Computed properties of CaSrSn2Se6 (Fm-3m)

This crystal was modelled from BaSrSn2O6 (Imm2; itself made from BaSnO3 by substitution) by replacing O by Se, then replacing Ba by Ca, then relaxing it anew from a structure of space group Fm-3m.

Method
Structure relaxed by r2SCAN in the program VASP. Relaxed separately: PBEsol (VASP) and the machine-learned potential SevenNet-l3i5.

Computing times, on virtual CPUs of a shared Intel Xeon server
Method | k-points | One run
r2SCAN (VASP) | 6×6×6 | not given
r2SCAN (GPAW) | 6×6×6 | 4 min on 6 CPUs
PBEsol (VASP) | 6×6×6 | not given
SevenNet-l3i5 | n/a | under 1 s on 1 CPU
One run is the wall time to compute the 10-atom cell from scratch, at fixed geometry with those k-points, plus any analysis of its bands, orbitals and charges, which differs between methods.

A machine-learned potential finds that this structure, once disturbed, distorts and gains at least 316 meV per atom. The density of states is a broadened average over interpolated bands, and can be 20% or more from the value at the Fermi level itself.

Structure
data_CaSrSn2Se6
_symmetry_space_group_name_H-M 'Fm-3m'
_symmetry_Int_Tables_number 225
_cell_length_a 10.518
_cell_length_b 10.518
_cell_length_c 10.518
_cell_angle_alpha 90
_cell_angle_beta 90
_cell_angle_gamma 90
loop_
_atom_site_label
_atom_site_fract_x
_atom_site_fract_y
_atom_site_fract_z
Se1 0 0.25 0.25
Sr1 0 0 0
Sn1 0.25 0.25 0.25
Ca1 0 0 0.5

Properties
Property | Method and value
Formation energy (eV/atom) | r2SCAN gives −0.751, PBEsol gives −0.619, SevenNet-l3i5 gives −0.608
Volume per atom (Å³) | r2SCAN gives 29.09, PBEsol gives 28.61, SevenNet-l3i5 gives 29.41
Bulk modulus (GPa) | SevenNet-l3i5 gives 46
Density of states at E_F (states/eV per atom) | r2SCAN gives 0.48, PBEsol gives 0.49

It has no band gap in r2SCAN, and the states at the Fermi level are mainly Se p.

Stability
At 0 K, SevenNet-l3i5 finds it unstable, with imaginary vibration at the zone centre (down to 141i cm⁻¹). In r2SCAN another structure, of space group Imm2, lies 247 meV/atom lower.